Computed properties of Ru4HfNbSi4 (P4/mmm)

This crystal was built from Co4HfZrSi4 (P4/mmm; itself made from Co2HfSi2 by substitution) by replacing Co by Ru, then replacing Zr by Nb.

We optimised the atoms and lattice with plane-wave r2SCAN in VASP, keeping the symmetry. For comparison we relaxed it with PBEsol (VASP) and the machine-learned potential PET-OMat-S.

Computing times, on virtual CPUs of a shared Intel Xeon server
Method | k-points | One run
r2SCAN (VASP) | 8×8×4 | not given
r2SCAN (GPAW) | 8×8×4 | 2.1 min on 8 CPUs
PBEsol (VASP) | 8×8×4 | not given
PET-OMat-S | n/a | under 1 s on 1 CPU
One run is the wall time to compute the 10-atom cell from scratch, at fixed geometry with those k-points, plus any analysis of its bands, orbitals and charges, which differs between methods.

A machine-learned potential finds that this structure, once disturbed, distorts and gains at least 27 meV per atom. The density of states is a broadened average over interpolated bands, and can be 20% or more from the value at the Fermi level itself.

Formation energy (eV/atom): r2SCAN gives −0.602, PBEsol gives −0.588, PET-OMat-S gives −0.547
Volume per atom (Å³): r2SCAN gives 15.13, PBEsol gives 14.94, PET-OMat-S gives 15.33
Bulk modulus (GPa): PET-OMat-S gives 197
Density of states at E_F (states/eV per atom): r2SCAN gives 0.55, PBEsol gives 0.65

It has no band gap in r2SCAN, and the states at the Fermi level are mainly Ru d and Nb d. Local-orbital BLYP in the program SIESTA disagrees on the formation energy, giving −0.394 eV/atom.

At 0 K, PET-OMat-S finds it unstable, with imaginary vibration at the zone centre (down to 29i cm⁻¹).

The crystal is tetragonal (P4/mmm). Its primitive cell in extended XYZ format, in Å:
10
Lattice="2.8518 0 2.8518 2.8518 0 -2.8518 0 9.2999 0" pbc="T T T"
Si 0 3.498 0
Si 0 5.802 0
Si 2.852 8.14 0
Si 2.852 1.159 0
Ru 1.426 2.332 -1.426
Ru 1.426 2.332 1.426
Ru 1.426 6.968 1.426
Ru 1.426 6.968 -1.426
Nb 2.852 4.65 0
Hf 0 0 0